Relaxed structures: SnPt3Se8

In SnPt3Se8, one Pt atom in 9 (site 1 of 2) was replaced by Nb or In. All runs used one cell of 36 atoms, in which the atoms and the lattice relaxed.

SnPt3Se8 (P-3m1), relaxed in HSE06+D3(BJ):
{"group": "P-3m1", "cell": {"a": 3.726, "c": 20.489}, "sites": [["Pt", "1a", 0, 0, 0], ["Pt", "2c", 0, 0, 0.2326], ["Se", "2d", "1/3", "2/3", 0.0615], ["Se", "2d", "1/3", "2/3", 0.2947], ["Se", "2d", "1/3", "2/3", 0.5773], ["Se", "2d", "1/3", "2/3", 0.8286], ["Sn", "1b", 0, 0, 0.5]]}

Nb substituting for Pt (site 1 of 2) in SnPt3Se8 (P-3m1), 1 in 9, relaxed in r2SCAN+D3(BJ):
36
Lattice="0 -6.4279 -0.04 -5.6116 -3.214 -0.02 0 -0.1199 -22.6629" pbc="T T T"
Pt -3.74 -6.533 -22.599
Pt 0 -6.536 -22.587
Pt -1.871 -3.319 -22.58
Se -1.873 -7.609 -21.309
Se -3.737 -4.395 -21.289
Se 0 -4.389 -21.288
Se -1.87 -5.464 -18.646
Se -3.741 -2.25 -18.626
Se 0 -2.25 -18.627
Pt -3.741 -6.538 -17.362
Pt -1.87 -3.324 -17.343
Pt 0 -0.11 -17.323
Se -3.741 -4.398 -16.044
Se 0 -4.399 -16.044
Se -1.87 -1.184 -16.024
Se -1.878 -5.464 -13.078
Se 0 -2.259 -13.057
Se -3.733 -2.25 -13.058
Sn -3.742 -6.543 -11.469
Sn -1.869 -3.329 -11.449
Sn 0 -0.117 -11.447
Se -3.743 -4.396 -9.851
Se 0 -4.424 -9.86
Se -1.868 -1.182 -9.831
Se 0 -2.228 -7.021
Se -3.742 -8.464 -6.715
Se -1.869 -5.25 -6.695
Pt -3.796 -6.302 -5.407
Pt -1.814 -3.088 -5.387
Nb 0 -0.374 -5.383
Se 0 -4.257 -4.115
Se -1.967 -7.398 -3.984
Se -3.644 -4.184 -3.964
Se -3.751 -8.555 -1.243
Se -1.86 -5.341 -1.223
Se 0 -2.121 -1.216

Nb substituting for Pt (site 1 of 2) in SnPt3Se8 (P-3m1), 1 in 9, relaxed in rVV10:
36
Lattice="0 -6.5953 -0.0444 -5.7638 -3.2977 -0.0222 0 -0.1421 -22.1081" pbc="T T T"
Pt -3.841 -6.719 -22.059
Pt 0.001 -6.724 -22.048
Pt -1.921 -3.422 -22.036
Se -1.921 -7.824 -20.752
Se -3.841 -4.526 -20.73
Se 0.001 -4.521 -20.727
Se -1.921 -5.623 -18.21
Se -3.841 -2.325 -18.188
Se 0.001 -2.327 -18.189
Pt -3.842 -6.726 -16.909
Pt -1.921 -3.429 -16.887
Pt 0.001 -0.131 -16.867
Se -3.844 -4.53 -15.571
Se 0.001 -4.533 -15.569
Se -1.919 -1.232 -15.549
Se -1.932 -5.617 -12.855
Se -3.83 -2.319 -12.833
Se 0.001 -2.336 -12.83
Sn -3.844 -6.723 -11.194
Sn -1.919 -3.425 -11.172
Sn 0.001 -0.134 -11.184
Se 0.001 -4.565 -9.553
Se -3.845 -4.51 -9.535
Se -1.918 -1.212 -9.513
Se 0.001 -2.271 -6.945
Se -3.857 -8.696 -6.616
Se -1.906 -5.398 -6.593
Pt -3.901 -6.465 -5.292
Pt -1.862 -3.168 -5.27
Nb 0.001 -0.39 -5.285
Se 0.001 -4.382 -3.984
Se -1.997 -7.586 -3.859
Se -3.765 -4.289 -3.836
Se -3.856 -8.773 -1.275
Se -1.907 -5.476 -1.253
Se 0.001 -2.179 -1.25

Nb substituting for Pt (site 1 of 2) in SnPt3Se8 (P-3m1), 1 in 9, relaxed in HSE06+D3(BJ):
36
Lattice="0 -6.3775 -0.0435 -5.5779 -3.1888 -0.0218 0 -0.1411 -21.1298" pbc="T T T"
Pt -3.718 -6.498 -21.07
Pt 0 -6.505 -21.057
Pt -1.859 -3.309 -21.048
Se -1.861 -7.566 -19.805
Se -3.716 -4.377 -19.783
Se 0 -4.373 -19.782
Se -1.859 -5.442 -17.511
Se -3.717 -2.253 -17.489
Se 0 -2.254 -17.49
Pt -3.718 -6.507 -16.251
Pt -1.859 -3.318 -16.229
Pt 0 -0.129 -16.21
Se -3.72 -4.381 -14.952
Se 0 -4.384 -14.951
Se -1.857 -1.192 -14.931
Se -1.874 -5.435 -12.311
Se 0 -2.267 -12.286
Se -3.703 -2.246 -12.289
Sn -3.72 -6.507 -10.707
Sn -1.857 -3.318 -10.685
Sn 0 -0.134 -10.705
Se -3.724 -4.366 -9.109
Se 0 -4.421 -9.124
Se -1.853 -1.178 -9.087
Se 0 -2.227 -6.575
Se -3.718 -8.402 -6.264
Se -1.859 -5.213 -6.242
Pt -3.779 -6.251 -4.97
Nb 0 -0.368 -4.97
Pt -1.798 -3.062 -4.948
Se 0 -4.253 -3.7
Se -1.952 -7.322 -3.589
Se -3.625 -4.133 -3.567
Se -3.734 -8.484 -1.222
Se -1.843 -5.296 -1.2
Se 0 -2.103 -1.203

In substituting for Pt (site 1 of 2) in SnPt3Se8 (P-3m1), 1 in 9, relaxed in r2SCAN+D3(BJ):
{"group": "P31m", "cell": {"a": 6.526, "c": 21.97}, "sites": [["In", "1a", 0, 0, 0.2363], ["Pt", "1a", 0, 0, 0.7673], ["Pt", "1a", 0, 0, 0.997], ["Pt", "2b", "1/3", "2/3", 0.2277], ["Pt", "2b", "1/3", "2/3", 0.7672], ["Pt", "2b", "1/3", "2/3", 0.9981], ["Se", "3c", 0, 0.3314, 0.0558], ["Se", "3c", 0, 0.3335, 0.8249], ["Se", "3c", 0, 0.3362, 0.5778], ["Se", "3c", 0, 0.3663, 0.2925], ["Se", "3c", 0, 0.65, 0.1671], ["Se", "3c", 0, 0.6655, 0.94], ["Se", "3c", 0, 0.667, 0.7089], ["Se", "3c", 0, 0.6704, 0.4326], ["Sn", "1a", 0, 0, 0.5063], ["Sn", "2b", "1/3", "2/3", 0.5042]]}

In substituting for Pt (site 1 of 2) in SnPt3Se8 (P-3m1), 1 in 9, relaxed in rVV10:
{"group": "P31m", "cell": {"a": 6.699, "c": 21.614}, "sites": [["In", "1a", 0, 0, 0.2405], ["Pt", "1a", 0, 0, 0.7629], ["Pt", "1a", 0, 0, 0.9962], ["Pt", "2b", "1/3", "2/3", 0.2336], ["Pt", "2b", "1/3", "2/3", 0.7626], ["Pt", "2b", "1/3", "2/3", 0.9973], ["Se", "3c", 0, 0.3315, 0.057], ["Se", "3c", 0, 0.3339, 0.8223], ["Se", "3c", 0, 0.3388, 0.5809], ["Se", "3c", 0, 0.3634, 0.2999], ["Se", "3c", 0, 0.6474, 0.1704], ["Se", "3c", 0, 0.6657, 0.9373], ["Se", "3c", 0, 0.6676, 0.7026], ["Se", "3c", 0, 0.6738, 0.4293], ["Sn", "1a", 0, 0, 0.5074], ["Sn", "2b", "1/3", "2/3", 0.5033]]}

In substituting for Pt (site 1 of 2) in SnPt3Se8 (P-3m1), 1 in 9, relaxed in HSE06+D3(BJ):
{"group": "P31m", "cell": {"a": 6.474, "c": 20.747}, "sites": [["In", "1a", 0, 0, 0.2375], ["Pt", "1a", 0, 0, 0.7674], ["Pt", "1a", 0, 0, 0.995], ["Pt", "2b", "1/3", "2/3", 0.2284], ["Pt", "2b", "1/3", "2/3", 0.7671], ["Pt", "2b", "1/3", "2/3", 0.9965], ["Se", "3c", 0, 0.3264, 0.43], ["Se", "3c", 0, 0.3324, 0.7064], ["Se", "3c", 0, 0.3346, 0.9361], ["Se", "3c", 0, 0.3483, 0.165], ["Se", "3c", 0, 0.6345, 0.2961], ["Se", "3c", 0, 0.6613, 0.5823], ["Se", "3c", 0, 0.6663, 0.8273], ["Se", "3c", 0, 0.6695, 0.0566], ["Sn", "1a", 0, 0, 0.5086], ["Sn", "2b", "1/3", "2/3", 0.5043]]}
